Relaxed structures: AgBr3

Films of AgBr3 with (11-20) faces were cut to different thicknesses. Each has the bulk's composition, and bare surfaces. The in-plane lattice was held at the bulk's, and all atoms relaxed.

The (11-20) surface of AgBr3 (R-3m), 4.2 Å film, relaxed in r2SCAN (VASP):
8
Lattice="8.4415 0.0052 0 -2.1253 7.0139 0 0 0 15.0887" pbc="T T F"
Br 6.366 1.441 6.388
Br -0.049 5.579 6.388
Br 4.221 0.003 6.468
Ag 0 0 7.081
Ag -1.063 3.507 8.008
Br 3.158 3.51 8.621
Br 1.013 2.072 8.701
Br 5.303 4.948 8.701

The (11-20) surface of AgBr3 (R-3m), 4.2 Å film, relaxed in PBEsol (VASP):
8
Lattice="8.317 0 0 -2.0983 6.9246 0 0 0 15.0887" pbc="T T F"
Br 6.301 1.413 6.388
Br -0.082 5.512 6.388
Br 4.158 0 6.467
Ag 0 0 7.136
Ag -1.049 3.462 7.952
Br 3.109 3.462 8.621
Br 0.967 2.05 8.7
Br 5.252 4.875 8.7

The (11-20) surface of AgBr3 (R-3m), 4.2 Å film, relaxed in HSE06 (VASP):
8
Lattice="8.3199 -0.1113 0 -2.1917 7.2329 0 0 0 15.0887" pbc="T T F"
Br 6.289 1.339 6.307
Br -0.161 5.782 6.307
Br 4.16 -0.056 6.398
Ag 0 0 7.154
Ag -1.096 3.616 7.935
Br 3.064 3.561 8.691
Br 0.935 2.166 8.781
Br 5.193 4.956 8.781

The (11-20) surface of AgBr3 (R-3m), 6.3 Å film, relaxed in r2SCAN (VASP):
12
Lattice="8.4415 0.0052 0 -2.1253 7.0139 0 0 0 17.1775" pbc="T T F"
Br 6.631 0.97 6.425
Br -0.315 6.049 6.425
Br 4.221 0.003 6.464
Ag -1.063 3.507 6.765
Ag 0 0 8.589
Br 0.811 2.542 8.589
Br 3.158 3.51 8.589
Br 5.505 4.477 8.589
Ag -1.063 3.507 10.412
Br 4.221 0.003 10.713
Br 6.631 0.97 10.753
Br -0.315 6.049 10.753

The (11-20) surface of AgBr3 (R-3m), 6.3 Å film, relaxed in PBEsol (VASP):
12
Lattice="8.317 0 0 -2.0983 6.9246 0 0 0 17.1775" pbc="T T F"
Br 6.558 0.962 6.447
Br -0.339 5.963 6.447
Br 4.158 0 6.476
Ag -1.049 3.462 6.806
Ag 0 0 8.589
Br 0.779 2.497 8.589
Br 3.109 3.462 8.589
Br 5.44 4.427 8.589
Ag -1.049 3.462 10.371
Br 4.158 0 10.701
Br 6.558 0.962 10.73
Br -0.339 5.963 10.73

The (11-20) surface of AgBr3 (R-3m), 6.3 Å film, relaxed in HSE06 (VASP):
12
Lattice="8.3199 -0.1113 0 -2.1917 7.2329 0 0 0 17.1775" pbc="T T F"
Br 6.525 0.925 6.338
Br -0.397 6.196 6.338
Br 4.16 -0.056 6.364
Ag -1.096 3.616 6.662
Ag 0 0 8.589
Br 0.735 2.614 8.589
Br 3.064 3.561 8.589
Br 5.394 4.508 8.589
Ag -1.096 3.616 10.515
Br 4.16 -0.056 10.814
Br 6.525 0.925 10.839
Br -0.397 6.196 10.839

The (11-20) surface of AgBr3 (R-3m), 8.4 Å film, relaxed in r2SCAN (VASP):
16
Lattice="8.4415 0.0052 0 -2.1253 7.0139 0 0 0 19.2662" pbc="T T F"
Br 4.221 0.003 6.533
Br 6.347 1.482 6.483
Br -0.03 5.538 6.483
Ag 0 0 6.943
Ag -1.063 3.507 8.421
Br 3.158 3.51 8.617
Br 1.086 1.978 8.659
Br 5.23 5.041 8.659
Br 4.221 0.003 10.649
Br 6.293 1.534 10.607
Br 0.023 5.485 10.607
Ag 0 0 10.846
Ag -1.063 3.507 12.323
Br 3.158 3.51 12.733
Br 1.032 2.031 12.783
Br 5.284 4.989 12.783

The (11-20) surface of AgBr3 (R-3m), 8.4 Å film, relaxed in PBEsol (VASP):
16
Lattice="8.317 0 0 -2.0983 6.9246 0 0 0 19.2662" pbc="T T F"
Br 6.274 1.466 6.53
Br -0.056 5.458 6.53
Br 4.158 0 6.568
Ag 0 0 7.005
Ag -1.049 3.462 8.424
Br 3.109 3.462 8.63
Br 1.045 1.946 8.682
Br 5.174 4.978 8.682
Br 4.158 0 10.636
Br 6.223 1.516 10.584
Br -0.005 5.409 10.584
Ag 0 0 10.842
Ag -1.049 3.462 12.261
Br 0.994 1.996 12.736
Br 3.109 3.462 12.698
Br 5.225 4.929 12.736
